Monoclinic NbW2Mo from first principles

The starting structure is that of W (Im-3m), with 1/4 of the W replaced by Nb and 1/4 of the W replaced by Mo in one ordered arrangement.

We optimised the atoms and lattice with plane-wave r2SCAN in VASP, keeping the symmetry. For comparison we relaxed it with PBE (VASP) and the machine-learned potential PET-MAD-S 1.6.

Computing times, on virtual CPUs of a shared server
Method | k-points | One run
r2SCAN (VASP) | 15×9×8 | not given
r2SCAN (GPAW) | 15×9×8 | 3.5 min on 8 CPUs
PBE (VASP) | 15×9×8 | not given
r2SCAN (Quantum ESPRESSO) | 15×9×8 | not given
PET-MAD-S 1.6 | n/a | under 1 s on 1 CPU
One run is the wall time to compute the 4-atom cell from scratch, at fixed geometry with those k-points, plus any analysis of its bands, orbitals and charges, which differs between methods.

The density of states is a broadened average over interpolated bands, and can be 20% or more from the value at the Fermi level itself. The Fermi velocity is from interpolated bands, which at times puts it 10 to 20% too low. The k-mesh alone can make changes of about 3% in the density of states, so its trend here is hardly resolved.

The crystal is monoclinic (Pm). Its primitive cell in extended XYZ format, in Å:
4
Lattice="2.7631 0 0.0007 0 4.5121 0 -0.9154 0 5.2306" pbc="T T T"
Nb 0.936 0 2.612
Mo 1.845 2.256 1.301
W 1.841 0 5.226
W -0.003 2.256 3.939

Property | r2SCAN | PBE | PET-MAD-S 1.6
Formation energy (eV/atom) | −0.065 | −0.065 | −0.036
Volume per atom (Å³) | 16.30 | 16.46 | 16.37
Bulk modulus (GPa) | n/a | 259 | 190
Density of states at E_F (states/eV per atom) | 0.39 | 0.43 | n/a
Shear modulus (GPa) | n/a | 115 | 95
Debye temperature from elasticity (K) | n/a | 375 | 339
Highest phonon at Γ (cm⁻¹) | n/a | 250 | 222
Mean Fermi velocity (10⁵ m/s) | 7.8 | 7.4 | n/a

It has no band gap in r2SCAN, and the states at the Fermi level are mainly W d and Mo d.

At 0 K, PBE finds no imaginary vibration at the zone centre.